Relaxed structures: GaAlSb2

Films of GaAlSb2 with (100) faces were cut to different thicknesses. Each has the bulk's composition, and bare surfaces. Indices refer to the conventional cell of the ordered crystal (Pmn21). On the hexagonal axes of the simpler crystal in which Al and Ga aren't told apart, (100) is of the type {11-20}. The in-plane lattice was held at the bulk's, and all atoms relaxed.

GaAlSb2 (Pmn21), relaxed in HSE06:
{"group": "Pmn2_1", "cell": {"a": 4.342, "b": 7.512, "c": 7.145}, "sites": [["Al", "2a", 0, 0.0832, 0.9993], ["Ga", "2a", 0, 0.4171, 0.4996], ["Sb", "2a", 0, 0.084, 0.6249], ["Sb", "2a", 0, 0.4173, 0.1259]]}

The (100) surface of GaAlSb2 (Pmn21), 4.3 Å film, relaxed in HSE06:
8
Lattice="7.5119 0 0 0 7.1448 0 0 0 15.1637" pbc="T T F"
Sb 6.803 1.024 6.224
Sb 4.457 4.603 6.242
Ga 4.676 7.012 7.248
Al 6.588 3.436 7.26
Ga 2.836 3.44 7.916
Al 0.924 7.008 7.904
Sb 3.055 1.03 8.922
Sb 0.709 4.596 8.939

The (100) surface of GaAlSb2 (Pmn21), 4.3 Å film, relaxed in PBEsol:
8
Lattice="7.484 0 0 0 7.1202 0 0 0 15.1637" pbc="T T F"
Sb 6.753 1.021 6.204
Sb 4.459 4.594 6.243
Al 6.577 3.416 7.286
Ga 4.649 6.989 7.264
Ga 2.835 3.429 7.9
Al 0.908 6.976 7.878
Sb 3.025 1.034 8.92
Sb 0.731 4.581 8.96

The (100) surface of GaAlSb2 (Pmn21), 4.3 Å film, relaxed in r2SCAN:
8
Lattice="7.5101 0 0 0 7.1524 0 0 0 15.1637" pbc="T T F"
Sb 6.797 1.023 6.228
Sb 4.454 4.612 6.254
Ga 4.673 7.02 7.245
Al 6.588 3.437 7.259
Ga 2.837 3.444 7.918
Al 0.922 7.013 7.904
Sb 3.056 1.036 8.91
Sb 0.713 4.599 8.936

The (100) surface of GaAlSb2 (Pmn21), 8.7 Å film, relaxed in HSE06:
16
Lattice="7.5119 0 0 0 7.1448 0 0 0 19.4911" pbc="T T F"
Sb 7.003 0.911 6.226
Sb 4.255 4.493 6.263
Ga 4.782 6.94 7.035
Al 6.486 3.353 7.054
Al 0.556 0.107 8.544
Ga 3.199 3.665 8.566
Sb 3.103 0.979 8.692
Sb 0.66 4.555 8.701
Sb 6.852 0.983 10.79
Sb 4.409 4.551 10.8
Ga 4.313 0.093 10.925
Al 6.956 3.68 10.947
Al 1.026 6.925 12.438
Ga 2.73 3.367 12.456
Sb 3.256 0.92 13.228
Sb 0.509 4.484 13.265

The (100) surface of GaAlSb2 (Pmn21), 8.7 Å film, relaxed in PBEsol:
16
Lattice="7.484 0 0 0 7.1202 0 0 0 19.4911" pbc="T T F"
Sb 6.97 0.903 6.217
Sb 4.241 4.482 6.281
Al 6.454 3.327 7.099
Ga 4.774 6.912 7.072
Al 0.534 0.113 8.543
Ga 3.207 3.654 8.58
Sb 3.081 0.983 8.691
Sb 0.679 4.544 8.71
Sb 6.805 0.984 10.782
Sb 4.403 4.543 10.8
Ga 4.277 0.094 10.911
Al 6.95 3.673 10.949
Ga 2.71 3.352 12.42
Al 1.03 6.887 12.392
Sb 3.243 0.922 13.21
Sb 0.514 4.463 13.275

The (100) surface of GaAlSb2 (Pmn21), 8.7 Å film, relaxed in r2SCAN:
16
Lattice="7.5101 0 0 0 7.1524 0 0 0 19.4911" pbc="T T F"
Sb 6.996 0.909 6.226
Sb 4.254 4.505 6.276
Al 6.49 3.357 7.042
Ga 4.779 6.95 7.036
Al 0.555 0.102 8.546
Ga 3.201 3.668 8.576
Sb 3.103 0.984 8.684
Sb 0.663 4.557 8.695
Sb 6.847 0.98 10.796
Sb 4.407 4.56 10.807
Ga 4.309 0.091 10.915
Al 6.955 3.679 10.945
Al 1.02 6.934 12.449
Ga 2.731 3.373 12.455
Sb 3.256 0.929 13.215
Sb 0.514 4.485 13.265

The (100) surface of GaAlSb2 (Pmn21), 13.0 Å film, relaxed in HSE06:
24
Lattice="7.5119 0 0 0 7.1448 0 0 0 23.8186" pbc="T T F"
Sb 7.009 0.882 6.23
Sb 4.248 4.467 6.275
Al 6.486 3.327 7.034
Ga 4.784 6.915 7.025
Al 0.565 0.073 8.546
Ga 3.195 3.635 8.577
Sb 3.1 0.956 8.675
Sb 0.667 4.529 8.669
Sb 6.882 0.946 10.782
Sb 4.381 4.523 10.799
Ga 4.37 0.053 10.852
Al 6.901 3.628 10.852
Al 0.611 0.056 12.966
Sb 3.131 0.95 13.019
Ga 3.142 3.625 12.967
Sb 0.63 4.519 13.036
Sb 6.845 0.956 15.149
Sb 4.412 4.528 15.144
Ga 4.317 0.062 15.241
Al 6.947 3.646 15.273
Ga 2.728 3.343 16.794
Al 1.026 6.899 16.785
Sb 3.264 0.894 17.544
Sb 0.503 4.455 17.588

The (100) surface of GaAlSb2 (Pmn21), 13.0 Å film, relaxed in PBEsol:
24
Lattice="7.484 0 0 0 7.1202 0 0 0 23.8186" pbc="T T F"
Sb 6.977 0.872 6.227
Sb 4.232 4.456 6.304
Al 6.453 3.299 7.086
Ga 4.778 6.888 7.073
Al 0.548 0.074 8.546
Ga 3.2 3.62 8.598
Sb 3.081 0.957 8.687
Sb 0.684 4.514 8.683
Sb 6.845 0.945 10.779
Sb 4.369 4.514 10.807
Ga 4.346 0.056 10.853
Al 6.883 3.62 10.857
Al 0.601 0.06 12.961
Sb 3.115 0.954 13.011
Ga 3.138 3.616 12.966
Sb 0.639 4.505 13.04
Sb 6.8 0.954 15.135
Sb 4.403 4.517 15.131
Ga 4.284 0.06 15.22
Al 6.936 3.635 15.272
Ga 2.706 3.327 16.746
Al 1.031 6.86 16.733
Sb 3.252 0.896 17.515
Sb 0.507 4.433 17.591

The (100) surface of GaAlSb2 (Pmn21), 13.0 Å film, relaxed in r2SCAN:
24
Lattice="7.5101 0 0 0 7.1524 0 0 0 23.8186" pbc="T T F"
Sb 7.001 0.88 6.228
Sb 4.247 4.479 6.288
Al 6.49 3.331 7.023
Ga 4.782 6.925 7.03
Al 0.564 0.069 8.545
Ga 3.196 3.637 8.587
Sb 3.1 0.96 8.672
Sb 0.671 4.531 8.664
Ga 4.367 0.052 10.849
Sb 6.877 0.946 10.783
Sb 4.379 4.531 10.805
Al 6.901 3.629 10.85
Al 0.61 0.053 12.968
Sb 3.131 0.955 13.014
Ga 3.143 3.629 12.97
Sb 0.633 4.522 13.035
Sb 4.41 4.536 15.146
Ga 4.315 0.061 15.232
Sb 6.839 0.955 15.155
Al 6.946 3.645 15.273
Ga 2.728 3.349 16.789
Al 1.02 6.907 16.795
Sb 3.263 0.903 17.53
Sb 0.509 4.456 17.59

The (100) surface of GaAlSb2 (Pmn21), 17.3 Å film, relaxed in HSE06:
32
Lattice="7.5119 0 0 0 7.1448 0 0 0 28.146" pbc="T T F"
Sb 7.01 0.869 6.226
Sb 4.246 4.454 6.273
Al 6.486 3.315 7.023
Ga 4.785 6.903 7.019
Al 0.564 0.062 8.543
Ga 3.196 3.624 8.579
Sb 3.101 0.944 8.669
Sb 0.668 4.517 8.656
Ga 4.375 0.039 10.841
Sb 6.886 0.932 10.784
Al 6.896 3.613 10.833
Sb 4.378 4.509 10.805
Al 0.62 0.033 12.965
Sb 3.129 0.938 13.004
Ga 3.137 3.607 12.975
Sb 0.636 4.504 13.006
Sb 6.876 0.932 15.14
Sb 4.383 4.511 15.142
Ga 4.375 0.035 15.171
Al 6.892 3.606 15.181
Al 0.616 0.041 17.313
Sb 3.134 0.937 17.341
Ga 3.137 3.612 17.305
Sb 0.626 4.504 17.362
Sb 6.844 0.945 19.49
Sb 4.411 4.516 19.477
Ga 4.316 0.051 19.567
Al 6.948 3.635 19.603
Ga 2.727 3.33 21.127
Al 1.026 6.887 21.123
Sb 3.266 0.882 21.873
Sb 0.502 4.441 21.92

The (100) surface of GaAlSb2 (Pmn21), 17.3 Å film, relaxed in PBEsol:
32
Lattice="7.484 0 0 0 7.1202 0 0 0 28.146" pbc="T T F"
Sb 6.978 0.859 6.23
Sb 4.228 4.445 6.311
Al 6.452 3.287 7.082
Ga 4.779 6.875 7.077
Al 0.546 0.064 8.552
Ga 3.201 3.61 8.609
Sb 3.081 0.946 8.692
Sb 0.684 4.503 8.676
Sb 6.85 0.929 10.789
Al 6.876 3.604 10.842
Sb 4.364 4.5 10.823
Ga 4.351 0.042 10.852
Al 0.615 0.033 12.963
Sb 3.117 0.939 13.008
Ga 3.131 3.594 12.98
Sb 0.642 4.486 13.015
Sb 6.842 0.926 15.131
Sb 4.367 4.499 15.138
Ga 4.354 0.034 15.166
Al 6.869 3.593 15.183
Al 0.608 0.044 17.304
Sb 3.12 0.94 17.323
Ga 3.133 3.602 17.294
Sb 0.634 4.489 17.357
Ga 4.283 0.05 19.537
Sb 6.8 0.943 19.47
Sb 4.403 4.506 19.454
Al 6.938 3.624 19.594
Ga 2.705 3.315 21.069
Al 1.032 6.848 21.064
Sb 3.256 0.885 21.835
Sb 0.506 4.419 21.916

The (100) surface of GaAlSb2 (Pmn21), 17.3 Å film, relaxed in r2SCAN:
32
Lattice="7.5101 0 0 0 7.1524 0 0 0 28.146" pbc="T T F"
Sb 7.002 0.866 6.223
Sb 4.245 4.467 6.288
Al 6.49 3.318 7.014
Ga 4.782 6.913 7.025
Al 0.563 0.058 8.542
Ga 3.197 3.626 8.589
Sb 3.1 0.948 8.669
Sb 0.671 4.519 8.651
Ga 4.372 0.039 10.84
Sb 6.881 0.931 10.785
Al 6.896 3.614 10.831
Sb 4.376 4.517 10.812
Al 0.619 0.031 12.966
Sb 3.129 0.942 13.002
Ga 3.138 3.61 12.978
Sb 0.64 4.507 13.005
Sb 6.87 0.931 15.141
Sb 4.381 4.519 15.144
Ga 4.372 0.034 15.168
Al 6.891 3.607 15.18
Al 0.615 0.038 17.315
Sb 3.134 0.941 17.334
Ga 3.138 3.615 17.306
Sb 0.629 4.507 17.361
Sb 6.839 0.943 19.495
Sb 4.41 4.524 19.477
Ga 4.313 0.05 19.557
Al 6.947 3.634 19.604
Ga 2.728 3.337 21.121
Al 1.02 6.895 21.132
Sb 3.265 0.891 21.858
Sb 0.508 4.442 21.923
